Relaxed structures: Li3Sb

Superlattices of Li3Sb and Li3As were built with (0001) interfaces. Each has n planes of Sb and then n of As, and n was varied. Each stands free: its atoms and lattice relaxed, so the two kinds of layer share one in-plane lattice. The two pure crystals are given unstrained, in the same structure.

Li3Sb (P63/mmc), relaxed in BEEF-vdW (VASP):
{"group": "P6_3/mmc", "cell": {"a": 4.673, "c": 8.304}, "sites": [["Li", "2b", 0, 0, 0.25], ["Li", "4f", "1/3", "2/3", 0.5882], ["Sb", "2c", "1/3", "2/3", 0.25]]}

Li3Sb (P63/mmc), relaxed in r2SCAN (GPAW):
{"group": "P6_3/mmc", "cell": {"a": 4.689, "c": 8.348}, "sites": [["Li", "2b", 0, 0, 0.25], ["Li", "4f", "1/3", "2/3", 0.5873], ["Sb", "2c", "1/3", "2/3", 0.25]]}

Li6SbAs (P-6m2), 1 + 1 superlattice, relaxed in PBEsol (VASP):
{"group": "P-6m2", "cell": {"a": 4.497, "c": 8.003}, "sites": [["As", "1a", 0, 0, 0], ["Li", "1e", "2/3", "1/3", 0], ["Li", "1f", "2/3", "1/3", 0.5], ["Li", "2g", 0, 0, 0.3278], ["Li", "2h", "1/3", "2/3", 0.1572], ["Sb", "1d", "1/3", "2/3", 0.5]]}

Li6SbAs (P-6m2), 1 + 1 superlattice, relaxed in BEEF-vdW (VASP):
{"group": "P-6m2", "cell": {"a": 4.525, "c": 8.042}, "sites": [["As", "1a", 0, 0, 0], ["Li", "1e", "2/3", "1/3", 0], ["Li", "1f", "2/3", "1/3", 0.5], ["Li", "2g", 0, 0, 0.328], ["Li", "2h", "1/3", "2/3", 0.1573], ["Sb", "1d", "1/3", "2/3", 0.5]]}

Li6SbAs (P-6m2), 1 + 1 superlattice, relaxed in r2SCAN (GPAW):
{"group": "P-6m2", "cell": {"a": 4.54, "c": 8.084}, "sites": [["As", "1a", 0, 0, 0], ["Li", "1e", "2/3", "1/3", 0], ["Li", "1f", "2/3", "1/3", 0.5], ["Li", "2g", 0, 0, 0.3275], ["Li", "2h", "1/3", "2/3", 0.1574], ["Sb", "1d", "1/3", "2/3", 0.5]]}

Li6SbAs (P-6m2), 1 + 1 superlattice, relaxed in PBEsol+D3 (SIESTA):
{"group": "P-6m2", "cell": {"a": 4.456, "c": 7.905}, "sites": [["As", "1a", 0, 0, 0], ["Li", "1e", "2/3", "1/3", 0], ["Li", "1f", "2/3", "1/3", 0.5], ["Li", "2g", 0, 0, 0.3281], ["Li", "2h", "1/3", "2/3", 0.1574], ["Sb", "1d", "1/3", "2/3", 0.5]]}

Li6SbAs (P-3m1), 2 + 2 superlattice, relaxed in r2SCAN (GPAW):
{"group": "P-3m1", "cell": {"a": 4.542, "c": 16.158}, "sites": [["As", "2d", "1/3", "2/3", 0.8787], ["Li", "2c", 0, 0, 0.1218], ["Li", "2c", 0, 0, 0.3714], ["Li", "2d", "1/3", "2/3", 0.0388], ["Li", "2d", "1/3", "2/3", 0.1987], ["Li", "2d", "1/3", "2/3", 0.5463], ["Li", "2d", "1/3", "2/3", 0.7159], ["Sb", "2d", "1/3", "2/3", 0.3711]]}

Li6SbAs (P-3m1), 2 + 2 superlattice, relaxed in PBEsol+D3 (SIESTA):
{"group": "P-3m1", "cell": {"a": 4.459, "c": 15.802}, "sites": [["As", "2d", "1/3", "2/3", 0.8782], ["Li", "2c", 0, 0, 0.1225], ["Li", "2c", 0, 0, 0.3727], ["Li", "2d", "1/3", "2/3", 0.0393], ["Li", "2d", "1/3", "2/3", 0.1992], ["Li", "2d", "1/3", "2/3", 0.5458], ["Li", "2d", "1/3", "2/3", 0.715], ["Sb", "2d", "1/3", "2/3", 0.3714]]}

Li3As (P63/mmc), relaxed in PBEsol (VASP):
{"group": "P6_3/mmc", "cell": {"a": 4.33, "c": 7.73}, "sites": [["As", "2c", "1/3", "2/3", 0.25], ["Li", "2b", 0, 0, 0.25], ["Li", "4f", "1/3", "2/3", 0.5848]]}

Li3As (P63/mmc), relaxed in BEEF-vdW (VASP):
{"group": "P6_3/mmc", "cell": {"a": 4.351, "c": 7.755}, "sites": [["As", "2c", "1/3", "2/3", 0.25], ["Li", "2b", 0, 0, 0.25], ["Li", "4f", "1/3", "2/3", 0.5842]]}

Li3As (P63/mmc), relaxed in r2SCAN (GPAW):
{"group": "P6_3/mmc", "cell": {"a": 4.371, "c": 7.805}, "sites": [["As", "2c", "1/3", "2/3", 0.25], ["Li", "2b", 0, 0, 0.25], ["Li", "4f", "1/3", "2/3", 0.5845]]}
